LaSbN2Cl2 (Pmm2)

This crystal was built from LaNbN2Br2 (Pmm2; itself made from HfNBr by substitution) by replacing Nb by Sb, then replacing Br by Cl.

Method
Structure relaxed by PBE+D3(BJ) in the program VASP.

Computing times, on virtual CPUs of a shared server
Method | k-points | One run
PBE+D3(BJ) (VASP) | 10×9×4 | 3.4 min on 1 CPU
One run is the wall time to compute the 6-atom cell from scratch, at fixed geometry with those k-points, plus any analysis of its bands, orbitals and charges, which differs between methods.

A machine-learned potential finds that this structure, once disturbed, distorts and gains at least 179 meV per atom. The density of states is a broadened average over interpolated bands, and can be 20% or more from the value at the Fermi level itself. The orbitals' densities at the program's own Fermi level add up to more than the PBE+D3(BJ) density of states. Two such values in three are over 10% too low, and some by half. A review of the runs doubts the density of states, as the average over energy may be far from the value at the Fermi level itself, and can even change the other way.

Structure
The crystal is orthorhombic (Pmm2). Its primitive cell in extended XYZ format, in Å:
6
Lattice="3.7052 0 0 0 4.1319 0 0 0 8.6072" pbc="T T T"
N 1.853 2.066 0.123
N 0 0 7.992
Cl 1.853 2.066 5.625
Cl 0 0 3.307
Sb 0 2.066 7.553
La 1.853 0 1.222

Properties
Formation energy (eV/atom): PBE+D3(BJ) gives −0.720
Volume per atom (Å³): PBE+D3(BJ) gives 21.96
Density of states at E_F (states/eV per atom): PBE+D3(BJ) gives 0.23

It has no band gap in PBE+D3(BJ), and the states at the Fermi level are mainly N p.